SnGeSc2In2Se8 (C222)

SnGeSc2In2Se8 was built from GeBiSbTe4 (I-4m2; itself made from GeSb2Te4 by substitution) by replacing Te by Se, then replacing Bi by Sc, then replacing Sb by In, then replacing 50% of the Ge by Sn in an ordered pattern.

We optimised the atoms and lattice with plane-wave PBEsol in VASP, keeping the symmetry. We then ran r2SCAN (VASP) on the result. For comparison we relaxed it with the machine-learned potential PET-OMAD-S.

Computing times, on virtual CPUs of a shared server
Method | k-points | One run
PBEsol (VASP) | 5×5×4 | 2.7 min on 6 CPUs
r2SCAN (VASP) | 5×5×4 | 6.2 min on 4 CPUs
PET-OMAD-S | n/a | under 1 s on 1 CPU
One run is the wall time to compute the 14-atom cell from scratch, at fixed geometry with those k-points, plus any analysis of its bands, orbitals and charges, which differs between methods.

The density of states is a broadened average over interpolated bands, and can be 20% or more from the value at the Fermi level itself.

The crystal is orthorhombic (C222). Its primitive cell in POSCAR format:
SnGeSc2In2Se8
1.0
5.531 -2.7748 2.7748
5.531 2.7748 -2.7748
0 5.5449 5.5449
Sn Ge In Se Sc
1 1 2 8 2
Direct
0 0 0
0.5 0.5 0.5
0.5 0.5 0
0 0 0.5
0.2475 0.7371 0.2566
0.7371 0.2475 0.7434
0.2528 0.2528 0
0.7467 0.7467 0.5
0.7525 0.2629 0.2566
0.2629 0.7525 0.7434
0.7472 0.7472 0
0.2533 0.2533 0.5
0 0.5 0.2565
0.5 0 0.7435

Method | Formation energy (eV/atom) | Volume per atom (Å³) | Density of states within 0.4 eV of E_F (states/eV per atom)
PBEsol | −0.767 | 24.31 | 0.24
PET-OMAD-S | −0.782 | 24.24 | n/a
r2SCAN | n/a | n/a | 0.18

It has no band gap in PBEsol.

At 0 K, PET-OMAD-S finds it unstable, with imaginary vibration at the zone centre (down to 34i cm⁻¹).